Relaxed structures: Ba2Ir3O9

In Ba2Ir3O9, one Ba atom in 4 was replaced by Rb, Y or Eu. All runs used one cell of 28 atoms, in which the atoms and the lattice relaxed.

Ba2Ir3O9 (I23), relaxed in r2SCAN (VASP):
{"group": "I23", "cell": {"a": 9.479}, "sites": [["Ba", "8c", 0.1901, 0.1901, 0.8099], ["Ir", "12e", 0, 0.1563, 0.5], ["O", "12d", 0, 0, 0.3578], ["O", "24f", 0.0152, 0.2942, 0.3432]]}

Ba2Ir3O9 (I23), relaxed in PBEsol (VASP):
{"group": "I23", "cell": {"a": 9.425}, "sites": [["Ba", "8c", 0.1919, 0.1919, 0.8081], ["Ir", "12e", 0, 0.1559, 0.5], ["O", "12d", 0, 0, 0.3569], ["O", "24f", 0.015, 0.2936, 0.343]]}

Ba2Ir3O9 (I23), relaxed in optPBE-vdW (VASP):
{"group": "I23", "cell": {"a": 9.55}, "sites": [["Ba", "8c", 0.1892, 0.1892, 0.8108], ["Ir", "12e", 0, 0.1566, 0.5], ["O", "12d", 0, 0, 0.3573], ["O", "24f", 0.0164, 0.2935, 0.3418]]}

Rb substituting for Ba in Ba2Ir3O9 (I23), 1 in 4, relaxed in r2SCAN (VASP):
{"group": "R3", "cell": {"a": 13.46, "c": 8.174}, "sites": [["Ba", "9b", 0.0807, 0.5394, 0.543], ["Ir", "9b", 0.0536, 0.4489, 0.1064], ["Ir", "9b", 0.1162, 0.729, 0.2288], ["O", "9b", 0.0002, 0.3607, 0.3139], ["O", "9b", 0.008, 0.6836, 0.0422], ["O", "9b", 0.0778, 0.8704, 0.5665], ["O", "9b", 0.0901, 0.5444, 0.9049], ["O", "9b", 0.1959, 0.4434, 0.0843], ["O", "9b", 0.2127, 0.4266, 0.4296], ["Rb", "3a", 0, 0, 0.3414]]}

Rb substituting for Ba in Ba2Ir3O9 (I23), 1 in 4, relaxed in PBEsol (VASP):
{"group": "R3", "cell": {"a": 13.403, "c": 8.123}, "sites": [["Ba", "9b", 0.0776, 0.5378, 0.5419], ["Ir", "9b", 0.0534, 0.4489, 0.1064], ["Ir", "9b", 0.1162, 0.7291, 0.2291], ["O", "9b", 0.0083, 0.684, 0.0424], ["O", "9b", 0.0276, 0.3336, 0.6471], ["O", "9b", 0.0777, 0.8702, 0.5673], ["O", "9b", 0.0904, 0.5443, 0.9042], ["O", "9b", 0.1958, 0.4437, 0.0839], ["O", "9b", 0.2128, 0.427, 0.43], ["Rb", "3a", 0, 0, 0.3427]]}

Rb substituting for Ba in Ba2Ir3O9 (I23), 1 in 4, relaxed in optPBE-vdW (VASP):
{"group": "R3", "cell": {"a": 13.564, "c": 8.235}, "sites": [["Ba", "9b", 0.0815, 0.5398, 0.5436], ["Ir", "9b", 0.0536, 0.449, 0.1066], ["Ir", "9b", 0.1163, 0.7289, 0.2291], ["O", "9b", 0.0072, 0.684, 0.0429], ["O", "9b", 0.0282, 0.3337, 0.6485], ["O", "9b", 0.0775, 0.8713, 0.5672], ["O", "9b", 0.0905, 0.5446, 0.9042], ["O", "9b", 0.1961, 0.4434, 0.0826], ["O", "9b", 0.2132, 0.4275, 0.4307], ["Rb", "3a", 0, 0, 0.3337]]}

Y substituting for Ba in Ba2Ir3O9 (I23), 1 in 4, relaxed in r2SCAN (VASP):
{"group": "R3", "cell": {"a": 13.212, "c": 8.212}, "sites": [["Ba", "9b", 0.0818, 0.542, 0.5402], ["Ir", "9b", 0.0546, 0.4484, 0.0992], ["Ir", "9b", 0.1157, 0.727, 0.2287], ["O", "9b", 0.0037, 0.6836, 0.0442], ["O", "9b", 0.0281, 0.3344, 0.6398], ["O", "9b", 0.0736, 0.8888, 0.5645], ["O", "9b", 0.0934, 0.5461, 0.9023], ["O", "9b", 0.2058, 0.0839, 0.4076], ["O", "9b", 0.2146, 0.4301, 0.4269], ["Y", "3a", 0, 0, 0.4401]]}

Y substituting for Ba in Ba2Ir3O9 (I23), 1 in 4, relaxed in PBEsol (VASP):
{"group": "R3", "cell": {"a": 13.131, "c": 8.174}, "sites": [["Ba", "9b", 0.0795, 0.5408, 0.5388], ["Ir", "9b", 0.0546, 0.4484, 0.0996], ["Ir", "9b", 0.1157, 0.7269, 0.2287], ["O", "9b", 0.0035, 0.6843, 0.044], ["O", "9b", 0.0291, 0.3353, 0.6406], ["O", "9b", 0.0735, 0.889, 0.5656], ["O", "9b", 0.0932, 0.546, 0.9017], ["O", "9b", 0.2055, 0.0838, 0.4069], ["O", "9b", 0.2145, 0.4302, 0.4272], ["Y", "3a", 0, 0, 0.4406]]}

Y substituting for Ba in Ba2Ir3O9 (I23), 1 in 4, relaxed in optPBE-vdW (VASP):
{"group": "R3", "cell": {"a": 13.297, "c": 8.282}, "sites": [["Ba", "9b", 0.0834, 0.5428, 0.5408], ["Ir", "9b", 0.0546, 0.4484, 0.0994], ["Ir", "9b", 0.1155, 0.7269, 0.2285], ["O", "9b", 0.0024, 0.6842, 0.0446], ["O", "9b", 0.0295, 0.3353, 0.6411], ["O", "9b", 0.0731, 0.8898, 0.565], ["O", "9b", 0.0944, 0.547, 0.9021], ["O", "9b", 0.2064, 0.0844, 0.4053], ["O", "9b", 0.2149, 0.4305, 0.4276], ["Y", "3a", 0, 0, 0.4368]]}
